Relaxed structures: CsHgN3O6

Biaxial strain was applied to CsHgN3O6 in the (0001) plane. Positive strain is tensile. The atoms and the rest of the lattice relaxed, so that the only stress is the imposed one.

CsHgN3O6 (R3), -1.5% biaxial strain in the (0001) plane, relaxed in HSE06 (VASP):
{"group": "R3", "cell": {"a": 7.808, "c": 9.796}, "sites": [["Cs", "3a", 0, 0, 0.0063], ["Hg", "3a", 0, 0, 0.4704], ["N", "9b", 0.181, 0.3887, 0.3121], ["O", "9b", 0.0154, 0.2396, 0.2934], ["O", "9b", 0.1071, 0.7214, 0.4098]]}

CsHgN3O6 (R3), -1.5% biaxial strain in the (0001) plane, relaxed in PBEsol (Quantum ESPRESSO):
{"group": "R3", "cell": {"a": 7.742, "c": 9.695}, "sites": [["Cs", "3a", 0, 0, 0.0071], ["Hg", "3a", 0, 0, 0.4713], ["N", "9b", 0.1778, 0.3907, 0.3127], ["O", "9b", 0.0105, 0.2403, 0.2906], ["O", "9b", 0.1096, 0.7233, 0.4115]]}

CsHgN3O6 (R3), -1.5% biaxial strain in the (0001) plane, relaxed in r2SCAN (VASP):
{"group": "R3", "cell": {"a": 7.751, "c": 9.712}, "sites": [["Cs", "3a", 0, 0, 0.0081], ["Hg", "3a", 0, 0, 0.4689], ["N", "9b", 0.1778, 0.3904, 0.3128], ["O", "9b", 0.0108, 0.2393, 0.2895], ["O", "9b", 0.1091, 0.7261, 0.4129]]}

CsHgN3O6 (R3), -3% biaxial strain in the (0001) plane, relaxed in HSE06 (VASP):
{"group": "R3", "cell": {"a": 7.689, "c": 9.965}, "sites": [["Cs", "3a", 0, 0, 0.0072], ["Hg", "3a", 0, 0, 0.4712], ["N", "9b", 0.1821, 0.3891, 0.3117], ["O", "9b", 0.0136, 0.2381, 0.294], ["O", "9b", 0.1076, 0.7199, 0.4091]]}

CsHgN3O6 (R3), -3% biaxial strain in the (0001) plane, relaxed in PBEsol (Quantum ESPRESSO):
{"group": "R3", "cell": {"a": 7.624, "c": 9.872}, "sites": [["Cs", "3a", 0, 0, 0.0078], ["Hg", "3a", 0, 0, 0.4722], ["N", "9b", 0.1792, 0.3909, 0.3122], ["O", "9b", 0.009, 0.2382, 0.2916], ["O", "9b", 0.1097, 0.7211, 0.4105]]}

CsHgN3O6 (R3), -3% biaxial strain in the (0001) plane, relaxed in r2SCAN (VASP):
{"group": "R3", "cell": {"a": 7.633, "c": 9.888}, "sites": [["Cs", "3a", 0, 0, 0.009], ["Hg", "3a", 0, 0, 0.4697], ["N", "9b", 0.1794, 0.3906, 0.3123], ["O", "9b", 0.0097, 0.2371, 0.2899], ["O", "9b", 0.1102, 0.7246, 0.4125]]}

CsHgN3O6 (R3), -4.5% biaxial strain in the (0001) plane, relaxed in HSE06 (VASP):
{"group": "R3", "cell": {"a": 7.57, "c": 10.13}, "sites": [["Cs", "3a", 0, 0, 0.0082], ["Hg", "3a", 0, 0, 0.4719], ["N", "9b", 0.183, 0.3891, 0.3114], ["O", "9b", 0.0117, 0.2362, 0.2942], ["O", "9b", 0.1083, 0.7192, 0.4087]]}

CsHgN3O6 (R3), -4.5% biaxial strain in the (0001) plane, relaxed in PBEsol (Quantum ESPRESSO):
{"group": "R3", "cell": {"a": 7.506, "c": 10.057}, "sites": [["Cs", "3a", 0, 0, 0.0093], ["Hg", "3a", 0, 0, 0.473], ["N", "9b", 0.1806, 0.3907, 0.3116], ["O", "9b", 0.0075, 0.2359, 0.2923], ["O", "9b", 0.11, 0.7193, 0.4095]]}

CsHgN3O6 (R3), -4.5% biaxial strain in the (0001) plane, relaxed in r2SCAN (VASP):
{"group": "R3", "cell": {"a": 7.515, "c": 10.071}, "sites": [["Cs", "3a", 0, 0, 0.01], ["Hg", "3a", 0, 0, 0.4706], ["N", "9b", 0.1809, 0.3906, 0.3118], ["O", "9b", 0.0087, 0.2349, 0.2901], ["O", "9b", 0.1114, 0.7237, 0.4121]]}

CsHgN3O6 (R3), -4.5% biaxial strain in the (0001) plane, other dimensions held, relaxed in HSE06 (VASP):
{"group": "R3", "cell": {"a": 7.57, "c": 9.64}, "sites": [["Cs", "3a", 0, 0, 0.0087], ["Hg", "3a", 0, 0, 0.47], ["N", "9b", 0.1797, 0.3912, 0.3118], ["O", "9b", 0.0098, 0.2378, 0.2904], ["O", "9b", 0.1093, 0.7225, 0.4125]]}

CsHgN3O6 (R3), -4.5% biaxial strain in the (0001) plane, other dimensions held, relaxed in PBEsol (Quantum ESPRESSO):
{"group": "R3", "cell": {"a": 7.506, "c": 9.528}, "sites": [["Cs", "3a", 0, 0, 0.0098], ["Hg", "3a", 0, 0, 0.4698], ["N", "9b", 0.1772, 0.3942, 0.3125], ["O", "9b", 0.0058, 0.2384, 0.2884], ["O", "9b", 0.1106, 0.7219, 0.4136]]}

CsHgN3O6 (R3), -4.5% biaxial strain in the (0001) plane, other dimensions held, relaxed in r2SCAN (VASP):
{"group": "R3", "cell": {"a": 7.515, "c": 9.542}, "sites": [["Cs", "3a", 0, 0, 0.0104], ["Hg", "3a", 0, 0, 0.4677], ["N", "9b", 0.178, 0.3943, 0.3126], ["O", "9b", 0.0069, 0.2381, 0.2872], ["O", "9b", 0.1101, 0.724, 0.4151]]}
